Eu2Ni12Ga5 (R-3m)

The starting structure is that of Dy2Cu12Ga5 (R-3m), with Dy replaced by Eu, and Cu replaced by Ni.

Method
VASP relaxed the atoms and the lattice in PBE+U, with PBE PAW potentials (Ni_pv, Ga_d, Eu), a 520 eV cutoff, Gaussian smearing of 0.1 eV, U = 6 eV on Eu f and 4×4×4 k-points along the computed cell's own vectors. The spins are collinear and spin–orbit coupling is left out, so no moment has an orbital part. An atom's moment is the part within a sphere round it, so the atoms' moments needn't add up to the cell's. In a test, a search of spin orders like the one below ended with antiparallel spins for three in four known antiferromagnets, and with parallel ones for seven in eight ferromagnets.

Computing times, on virtual CPUs of a shared Intel Xeon server
Method | k-points | Work | Runs | Total CPU time
PBE+U (VASP) | 4×4×4 | 1 cell of 19 atoms, relaxed | 4 | 32 h
A total includes any relaxation, mostly from another method's geometry, and further runs for band edges, spin states, other properties or references, whose cells and meshes can differ.

The PBE+U formation energy is against the pure elements, each relaxed by the same method, and has no fitted corrections. In a test on known compounds, such values lay typically 0.05 eV per atom from measured enthalpies, and over 0.18 in one case of ten. It doesn't show whether the crystal is stable against other compounds.

Structure
The crystal is trigonal (R-3m). Its 19-atom cell in extended XYZ format, in Å:
19
Lattice="4.291 2.4774 4.1522 -4.291 2.4774 4.1522 0 -4.9549 4.1522" pbc="T T T"
Ni 1.268 -2.759 4.152
Ni 1.756 2.477 4.152
Ni -3.023 0.282 4.152
Ni -1.756 2.477 4.152
Ni -1.268 -2.759 4.152
Ni 3.023 0.282 4.152
Ni 2.206 1.273 6.363
Ni -2.206 1.273 6.363
Ni 0 -2.547 6.363
Ni -2.206 -1.273 6.094
Ni 2.206 -1.273 6.094
Ni 0 2.547 6.094
Ga -2.146 1.239 2.076
Ga 0 -2.477 2.076
Ga 2.146 1.239 2.076
Ga 0 0 11.229
Ga 0 0 1.228
Eu 0 0 8.054
Eu 0 0 4.403

Spin moments in μB, in the same order of atoms:
PBE+U: −0.05 −0.05 −0.05 −0.05 −0.05 −0.05 −0.06 −0.06 −0.06 −0.06 −0.06 −0.06 0.00 0.00 0.00 0.00 0.00 6.66 6.66

Results
Property | Method and value
Net spin moment of the 19-atom cell | PBE+U gives 13.51 μB
Formation energy | PBE+U gives −0.217 eV/atom
Volume | PBE+U gives 13.94 Å³ per atom

In PBE+U the state given has parallel spins, and no gap or one of under 0.1 eV. Its spins started with sizes of 1.5 μB on Ni and 7 μB on Eu. The crystal was first relaxed from a start with the spin of Eu opposed to those of the 3d metals, and two other patterns of signs were then tried at that geometry. The first state is the one given. The nearest other had antiparallel spins that cancel, and lay 2 meV per atom of Eu above it. So small a difference leaves the true order open. The relaxation kept the symmetry of the atoms and their starting spins. Any distortions of under 0.02 Å were then averaged out.